Crystal record: Zr2Hf2CN3 (I4/mmm)

This crystal was modelled from ZrTiN2 (P4/mmm; itself made from TiN by substitution) by replacing Ti by Hf, then replacing 25% of the N by C in an ordered pattern.

PBEsol: plane-wave DFT (VASP), gave the structure
PET-OMAD-S: machine-learned potential, relaxed for itself

Computing times, on virtual CPUs of a shared server
Method | k-points | One run
PBEsol (VASP) | 9×9×9 | 2.9 min on 1 CPU
PET-OMAD-S | n/a | under 1 s on 1 CPU
One run is the wall time to compute the 8-atom cell from scratch, at fixed geometry with those k-points, plus any analysis of its bands, orbitals and charges, which differs between methods.

The density of states is a broadened average over interpolated bands, and can be 20% or more from the value at the Fermi level itself. The formation energy's elemental references include diamond-cubic C.

The crystal is tetragonal (I4/mmm). Its primitive cell in fractional coordinates:
a, b, c = 4.55, 4.55, 5.58 Å; α, β, γ = 114.06°, 114.06°, 90°
C 0.25 0.25 0.5
N 0.75 0.75 0.5
N 0 0.5 0
N 0.5 0 0
Hf 0.0034 0.0034 0.0068
Hf 0.4966 0.4966 0.9932
Zr 0.25 0.75 0.5
Zr 0.75 0.25 0.5

At 0 K, PET-OMAD-S finds no imaginary vibration in a supercell of 64 atoms. Its PBEsol energy of mixing from ZrHfN2 and ZrHfC2 in the P4/mmm structure is −32 meV/atom.

Property | PBEsol | PET-OMAD-S
Formation energy (eV/atom) | −1.756 | −1.749
Volume per atom (Å³) | 11.80 | 11.79
Bulk modulus (GPa) | n/a | 243
Density of states within 0.4 eV of E_F (states/eV per atom) | 0.27 | n/a

It has no band gap in PBEsol, and the states at the Fermi level are mainly Hf d and Zr d.